Relaxed structures: Hf3Zr4TiN8

In Hf3Zr4TiN8, one N atom in 16 (next to 3 Hf and 3 Zr) was replaced by B, Cl or Se. All runs used one cell of 32 atoms, in which the atoms and the lattice relaxed.

Hf3Zr4TiN8 (R-3m), relaxed in HSE06:
{"group": "R-3m", "cell": {"a": 6.372, "c": 15.652}, "sites": [["Hf", "9d", 0, 0.5, 0.5], ["N", "6c", 0, 0, 0.2473], ["N", "18h", 0.0039, 0.5019, 0.2465], ["Ti", "3b", 0, 0, 0.5], ["Zr", "3a", 0, 0, 0], ["Zr", "9e", 0, 0.5, 0]]}

B substituting for N (next to 3 Hf and 3 Zr) in Hf3Zr4TiN8 (R-3m), 1 in 16, relaxed in r2SCAN:
{"group": "R3m", "cell": {"a": 6.424, "c": 31.555}, "sites": [["B", "3a", 0, 0, 0.1247], ["Hf", "9b", 0.0003, 0.5001, 0.7499], ["Hf", "9b", 0.0005, 0.5003, 0.2505], ["N", "3a", 0, 0, 0.3751], ["N", "3a", 0, 0, 0.6234], ["N", "3a", 0, 0, 0.878], ["N", "9b", 0.0059, 0.503, 0.3761], ["N", "9b", 0.167, 0.334, 0.2105], ["N", "9b", 0.1677, 0.3354, 0.4565], ["N", "9b", 0.1678, 0.3356, 0.9565], ["Ti", "3a", 0, 0, 0.2506], ["Ti", "3a", 0, 0, 0.7502], ["Zr", "3a", 0, 0, 0.4996], ["Zr", "3a", 0, 0, 0.9999], ["Zr", "9b", 0.0005, 0.5003, 0.5001], ["Zr", "9b", 0.1668, 0.3336, 0.3328]]}

B substituting for N (next to 3 Hf and 3 Zr) in Hf3Zr4TiN8 (R-3m), 1 in 16, relaxed in PBEsol:
{"group": "R3m", "cell": {"a": 6.382, "c": 31.322}, "sites": [["B", "3a", 0, 0, 0.8752], ["Hf", "9b", 0.0012, 0.5006, 0.2503], ["Hf", "9b", 0.1669, 0.3339, 0.0829], ["N", "3a", 0, 0, 0.1223], ["N", "3a", 0, 0, 0.3763], ["N", "3a", 0, 0, 0.6251], ["N", "9b", 0.0033, 0.5017, 0.8767], ["N", "9b", 0.0035, 0.5017, 0.3767], ["N", "9b", 0.1673, 0.3346, 0.4564], ["N", "9b", 0.1699, 0.3397, 0.9573], ["Ti", "3a", 0, 0, 0.2499], ["Ti", "3a", 0, 0, 0.7496], ["Zr", "3a", 0, 0, 0], ["Zr", "3a", 0, 0, 0.5003], ["Zr", "9b", 0.0004, 0.5002, 0.0005], ["Zr", "9b", 0.1676, 0.3353, 0.833]]}

B substituting for N (next to 3 Hf and 3 Zr) in Hf3Zr4TiN8 (R-3m), 1 in 16, relaxed in HSE06:
{"group": "R3m", "cell": {"a": 6.403, "c": 31.422}, "sites": [["B", "3a", 0, 0, 0.1249], ["Hf", "9b", 0.0003, 0.5002, 0.2505], ["Hf", "9b", 0.1667, 0.3335, 0.0831], ["N", "3a", 0, 0, 0.3749], ["N", "3a", 0, 0, 0.6237], ["N", "3a", 0, 0, 0.8776], ["N", "9b", 0.0074, 0.5037, 0.376], ["N", "9b", 0.1667, 0.3334, 0.2103], ["N", "9b", 0.1682, 0.3364, 0.9566], ["N", "9b", 0.1685, 0.337, 0.4567], ["Ti", "3a", 0, 0, 0.251], ["Ti", "3a", 0, 0, 0.7506], ["Zr", "3a", 0, 0, 0.4994], ["Zr", "3a", 0, 0, 0.9998], ["Zr", "9b", 0.0003, 0.5001, 0.9994], ["Zr", "9b", 0.0007, 0.5004, 0.5001]]}

Cl substituting for N (next to 3 Hf and 3 Zr) in Hf3Zr4TiN8 (R-3m), 1 in 16, relaxed in r2SCAN:
{"group": "R3m", "cell": {"a": 6.452, "c": 31.871}, "sites": [["Cl", "3a", 0, 0, 0.8748], ["Hf", "9b", 0.0263, 0.5132, 0.2546], ["Hf", "9b", 0.1667, 0.3335, 0.0831], ["N", "3a", 0, 0, 0.1176], ["N", "3a", 0, 0, 0.3765], ["N", "3a", 0, 0, 0.6279], ["N", "9b", 0.0001, 0.5, 0.8776], ["N", "9b", 0.0022, 0.5011, 0.3768], ["N", "9b", 0.1674, 0.3348, 0.9569], ["N", "9b", 0.1677, 0.3354, 0.4559], ["Ti", "3a", 0, 0, 0.2506], ["Ti", "3a", 0, 0, 0.7491], ["Zr", "3a", 0, 0, 0], ["Zr", "3a", 0, 0, 0.5001], ["Zr", "9b", 0.1673, 0.3346, 0.3335], ["Zr", "9b", 0.1836, 0.3671, 0.8295]]}

Cl substituting for N (next to 3 Hf and 3 Zr) in Hf3Zr4TiN8 (R-3m), 1 in 16, relaxed in PBEsol:
{"group": "R3m", "cell": {"a": 6.409, "c": 31.589}, "sites": [["Cl", "3a", 0, 0, 0.1249], ["Hf", "9b", 0.0005, 0.5002, 0.2504], ["Hf", "9b", 0.179, 0.358, 0.0792], ["N", "3a", 0, 0, 0.3721], ["N", "3a", 0, 0, 0.6237], ["N", "3a", 0, 0, 0.8811], ["N", "9b", 0.0029, 0.5015, 0.8772], ["N", "9b", 0.003, 0.5015, 0.3763], ["N", "9b", 0.1678, 0.3356, 0.4562], ["N", "9b", 0.1685, 0.337, 0.9567], ["Ti", "3a", 0, 0, 0.2506], ["Ti", "3a", 0, 0, 0.7498], ["Zr", "3a", 0, 0, 0.4997], ["Zr", "3a", 0, 0, 0.9999], ["Zr", "9b", 0, 0.5, 0.9997], ["Zr", "9b", 0.029, 0.5145, 0.5037]]}

Cl substituting for N (next to 3 Hf and 3 Zr) in Hf3Zr4TiN8 (R-3m), 1 in 16, relaxed in HSE06:
{"group": "R3m", "cell": {"a": 6.43, "c": 31.714}, "sites": [["Cl", "3a", 0, 0, 0.1254], ["Hf", "9b", 0.1669, 0.3339, 0.5835], ["Hf", "9b", 0.1796, 0.3591, 0.0789], ["N", "3a", 0, 0, 0.3721], ["N", "3a", 0, 0, 0.6237], ["N", "3a", 0, 0, 0.882], ["N", "9b", 0.0027, 0.5013, 0.8772], ["N", "9b", 0.003, 0.5015, 0.3763], ["N", "9b", 0.1674, 0.3348, 0.456], ["N", "9b", 0.1683, 0.3367, 0.9566], ["Ti", "3a", 0, 0, 0.2509], ["Ti", "3a", 0, 0, 0.7491], ["Zr", "3a", 0, 0, 0], ["Zr", "3a", 0, 0, 0.4998], ["Zr", "9b", 0.0018, 0.5009, 0], ["Zr", "9b", 0.0334, 0.5167, 0.5038]]}

Se substituting for N (next to 3 Hf and 3 Zr) in Hf3Zr4TiN8 (R-3m), 1 in 16, relaxed in r2SCAN:
{"group": "R3m", "cell": {"a": 6.479, "c": 31.996}, "sites": [["Hf", "9b", 0.1667, 0.3335, 0.5837], ["Hf", "9b", 0.179, 0.3581, 0.0783], ["N", "3a", 0, 0, 0.3717], ["N", "3a", 0, 0, 0.6236], ["N", "3a", 0, 0, 0.8835], ["N", "9b", 0.0003, 0.5002, 0.878], ["N", "9b", 0.0005, 0.5003, 0.1222], ["N", "9b", 0.0029, 0.5015, 0.3755], ["N", "9b", 0.1677, 0.3354, 0.9566], ["Se", "3a", 0, 0, 0.1256], ["Ti", "3a", 0, 0, 0.2513], ["Ti", "3a", 0, 0, 0.7502], ["Zr", "3a", 0, 0, 0.4996], ["Zr", "3a", 0, 0, 0.9997], ["Zr", "9b", 0.0027, 0.5013, 0.9996], ["Zr", "9b", 0.0354, 0.5177, 0.5043]]}

Se substituting for N (next to 3 Hf and 3 Zr) in Hf3Zr4TiN8 (R-3m), 1 in 16, relaxed in PBEsol:
{"group": "R3m", "cell": {"a": 6.437, "c": 31.716}, "sites": [["Hf", "9b", 0.0001, 0.5, 0.2506], ["Hf", "9b", 0.1791, 0.3582, 0.0785], ["N", "3a", 0, 0, 0.3712], ["N", "3a", 0, 0, 0.6238], ["N", "3a", 0, 0, 0.8824], ["N", "9b", 0.0017, 0.5008, 0.8776], ["N", "9b", 0.0038, 0.5019, 0.3755], ["N", "9b", 0.1675, 0.335, 0.4562], ["N", "9b", 0.1685, 0.3369, 0.9567], ["Se", "3a", 0, 0, 0.1253], ["Ti", "3a", 0, 0, 0.2509], ["Ti", "3a", 0, 0, 0.7503], ["Zr", "3a", 0, 0, 0.4995], ["Zr", "3a", 0, 0, 0.9997], ["Zr", "9b", 0.001, 0.5005, 0.9994], ["Zr", "9b", 0.0316, 0.5158, 0.5044]]}

Se substituting for N (next to 3 Hf and 3 Zr) in Hf3Zr4TiN8 (R-3m), 1 in 16, relaxed in HSE06:
{"group": "R3m", "cell": {"a": 6.456, "c": 31.86}, "sites": [["Hf", "9b", 0.1671, 0.3342, 0.5836], ["Hf", "9b", 0.1791, 0.3582, 0.0783], ["N", "3a", 0, 0, 0.3715], ["N", "3a", 0, 0, 0.6238], ["N", "3a", 0, 0, 0.883], ["N", "9b", 0.0006, 0.5003, 0.8777], ["N", "9b", 0.0042, 0.5021, 0.3754], ["N", "9b", 0.1674, 0.3348, 0.4559], ["N", "9b", 0.1682, 0.3365, 0.9567], ["Se", "3a", 0, 0, 0.1257], ["Ti", "3a", 0, 0, 0.2515], ["Ti", "3a", 0, 0, 0.7506], ["Zr", "3a", 0, 0, 0.4994], ["Zr", "3a", 0, 0, 0.9996], ["Zr", "9b", 0.0036, 0.5018, 0.9996], ["Zr", "9b", 0.0349, 0.5175, 0.5044]]}
